NiRu2Co (P-6m2)

NiRu2Co was modelled from MoRu2Co (P-6m2; itself made from Ru by substitution) by replacing Mo by Ni.

VASP relaxed the cell in PBEsol, with PBE PAW potentials (Co, Ni, Ru_pv), a 450 eV cutoff, Gaussian smearing of 0.1 eV. A copy was also relaxed with the machine-learned potential MACE-MPA-0.

Computing times, on virtual CPUs of a shared server
Method | k-points | One run
PBEsol (VASP) | 16×16×5 | 2.3 min on 1 CPU
MACE-MPA-0 | n/a | under 1 s on 1 CPU
One run is the wall time to compute the 4-atom cell from scratch, at fixed geometry with those k-points, plus any analysis of its bands, orbitals and charges, which differs between methods.

The plasma energy is the unscreened one, from the bands' slopes on the Fermi surface, which was sampled on a fine grid of its own, and not on the k-mesh. It is not the plasmon's energy, which is shifted by transitions between bands. Among metals that have been measured, Drude fits to optical data mostly come within 10% of such values for simple and noble metals. They are up to about 40% lower for transition metals and their compounds, and lower still for strongly correlated ones. The mean over directions is a root mean square, and can be far from the value in any one direction: here the values in the basal plane and along c differ by a factor of up to 1.6. Bulk NiRu2Co was computed with parallel spins. At its relaxed geometry under PBEsol, the lower of two antiparallel starts ends within 15 meV per magnetic atom, so the true order is left open.

Hexagonal, P-6m2 (No. 187), with a = 2.610 Å, c = 8.100 Å
Co 1e (2/3, 1/3, 0)
Ni 1f (2/3, 1/3, 1/2)
Ru 2g (0, 0, 0.246)

Property | Method and value
Formation energy (eV/atom) | PBEsol gives 0.136, MACE-MPA-0 gives 0.149
Spin moment per atom (μB) | PBEsol gives 0.20
Volume per atom (Å³) | PBEsol gives 11.94, MACE-MPA-0 gives 12.51
Drude plasma energy (mean over directions), in eV | PBEsol gives 6.30

It has no band gap in PBEsol, and the states at the Fermi level are mainly Ru d, Ni d and Co d.

At 0 K, MACE-MPA-0 finds no imaginary vibration in a supercell of 64 atoms. In PBEsol it is unstable against its elements.